Sn2AsP (Amm2)

Sn2AsP was derived from GeP (I4mm) by making a 3 + 3 superlattice of P and As (110) planes, then replacing Ge by Sn.

Method
r2SCAN: meta-GGA DFT (VASP), gave the structure
PBEsol: plane-wave DFT (VASP), relaxed for itself
PET-MAD-S 1.6: machine-learned potential, relaxed for itself

Computing times, on virtual CPUs of a shared Intel Xeon server
Method | k-points | One run
r2SCAN (VASP) | 8×8×2 | not given
r2SCAN (GPAW) | 8×8×2 | 5.8 min on 8 CPUs
PBEsol (VASP) | 8×8×2 | not given
PET-MAD-S 1.6 | n/a | under 1 s on 1 CPU
One run is the wall time to compute the 12-atom cell from scratch, at fixed geometry with those k-points, plus any analysis of its bands, orbitals and charges, which differs between methods.

The formation energy's elemental references include orthorhombic P. The density of states is a broadened average over interpolated bands, and can be 20% or more from the value at the Fermi level itself.

Structure
data_Sn2AsP
_symmetry_space_group_name_H-M 'Amm2'
_symmetry_Int_Tables_number 38
_cell_length_a 16.399
_cell_length_b 5.557
_cell_length_c 6.272
_cell_angle_alpha 90
_cell_angle_beta 90
_cell_angle_gamma 90
loop_
_atom_site_label
_atom_site_fract_x
_atom_site_fract_y
_atom_site_fract_z
As1 0.3301 0 0.5816
P1 0 0 0.5786
As2 0.5 0 0.0808
P2 0.1632 0 0.078
Sn1 0.3276 0 0.0115
Sn2 0 0 0.9982
Sn3 0.5 0 0.5094
Sn4 0.1614 0 0.4959

Properties
Property | Method and value
Formation energy (eV/atom) | r2SCAN gives −0.027, PBEsol gives −0.066, PET-MAD-S 1.6 gives −0.031
Volume per atom (Å³) | r2SCAN gives 23.81, PBEsol gives 23.01, PET-MAD-S 1.6 gives 23.65
Bulk modulus (GPa) | PET-MAD-S 1.6 gives 62
Density of states within 0.4 eV of E_F (states/eV per atom) | r2SCAN gives 0.25, PBEsol gives 0.31

It has no band gap in r2SCAN.

Stability
At 0 K, PET-MAD-S 1.6 finds no imaginary vibration in a supercell of 48 atoms.